Relaxed structures: PbZnSe2

Hydrostatic pressure was applied to PbZnSe2. The atoms and the lattice relaxed at each pressure.

PbZnSe2 (P3m1), unstable to distortion according to a learned potential, relaxed in PBE (VASP):
{"group": "P3m1", "cell": {"a": 4.139, "c": 8.323}, "sites": [["Pb", "1c", "2/3", "1/3", 0.4934], ["Se", "1a", 0, 0, 0.6809], ["Se", "1c", "2/3", "1/3", 0.0778], ["Zn", "1a", 0, 0, 0.9959]]}

PbZnSe2 (P3m1), at 1 GPa, relaxed in PBE (VASP):
{"group": "P3m1", "cell": {"a": 4.102, "c": 8.22}, "sites": [["Pb", "1c", "2/3", "1/3", 0.4903], ["Se", "1a", 0, 0, 0.6815], ["Se", "1c", "2/3", "1/3", 0.0802], ["Zn", "1a", 0, 0, 0.996]]}

PbZnSe2 (P3m1), at 2 GPa, relaxed in PBE (VASP):
{"group": "P3m1", "cell": {"a": 4.068, "c": 8.148}, "sites": [["Pb", "1c", "2/3", "1/3", 0.488], ["Se", "1a", 0, 0, 0.6822], ["Se", "1c", "2/3", "1/3", 0.082], ["Zn", "1a", 0, 0, 0.9958]]}

PbZnSe2 (P3m1), at 4 GPa, relaxed in PBE (VASP):
{"group": "P3m1", "cell": {"a": 4.003, "c": 8.051}, "sites": [["Pb", "1c", "2/3", "1/3", 0.4845], ["Se", "1a", 0, 0, 0.6835], ["Se", "1c", "2/3", "1/3", 0.0848], ["Zn", "1a", 0, 0, 0.9952]]}
